Relaxed structures: Ag2Cu3Al

The outermost plane of Ag on both faces of a (001) film of Ag2Cu3Al was replaced by Co, Ni or Pt. The film has 12 atoms in its cell. They relaxed, at the in-plane lattice that an earlier step gave it.

A (001) film of Ag2Cu3Al, about 13 Å thick (on the ordered crystal's own axes), relaxed in PBEsol:
12
Lattice="2.8028 0 0 0 4.4772 0 0 0 24.1213" pbc="T T F"
Ag 1.401 1.082 6.562
Cu 0 3.318 6.791
Cu 0 1.714 8.807
Al 1.401 3.935 8.78
Cu 0 0.105 10.753
Ag 1.401 2.328 11.084
Ag 1.401 0.012 13.037
Cu 0 2.234 13.368
Cu 0 0.625 15.314
Al 1.401 2.882 15.342
Cu 0 3.498 17.33
Ag 1.401 1.258 17.559

A (001) film of Ag2Cu3Al, about 13 Å thick (on the ordered crystal's own axes), with Co for the outermost Ag, spin-polarized, relaxed in PBEsol:
12
Lattice="2.8028 0 0 0 4.4772 0 0 0 23.9971" pbc="T T F"
Cu 0 3.292 6.726
Co 1.401 1.064 6.865
Al 1.401 3.94 8.676
Cu 0 1.734 8.767
Cu 0 0.059 10.69
Ag 1.401 2.3 11.015
Ag 1.401 0.04 12.982
Cu 0 2.28 13.307
Cu 0 0.605 15.23
Al 1.401 2.877 15.321
Co 1.401 1.275 17.132
Cu 0 3.525 17.272

A (001) film of Ag2Cu3Al, about 13 Å thick (on the ordered crystal's own axes), with Ni for the outermost Ag, relaxed in PBEsol:
12
Lattice="2.8028 0 0 0 4.4772 0 0 0 23.9971" pbc="T T F"
Cu 0 3.26 6.755
Ni 1.401 1.02 6.892
Al 1.401 3.956 8.689
Cu 0 1.737 8.772
Cu 0 0.058 10.694
Ag 1.401 2.298 11.015
Ag 1.401 0.042 12.982
Cu 0 2.281 13.303
Cu 0 0.602 15.225
Al 1.401 2.861 15.308
Ni 1.401 1.32 17.106
Cu 0 3.557 17.243

A (001) film of Ag2Cu3Al, about 13 Å thick (on the ordered crystal's own axes), with Pt for the outermost Ag, relaxed in PBEsol:
12
Lattice="2.8028 0 0 0 4.4772 0 0 0 23.9971" pbc="T T F"
Cu 0 3.239 6.626
Pt 1.401 1.001 6.735
Al 1.401 3.998 8.655
Cu 0 1.839 8.807
Cu 0 0.055 10.646
Ag 1.401 2.292 11.056
Ag 1.401 0.047 12.941
Cu 0 2.285 13.351
Cu 0 0.501 15.19
Al 1.401 2.819 15.342
Pt 1.401 1.339 17.262
Cu 0 3.578 17.371
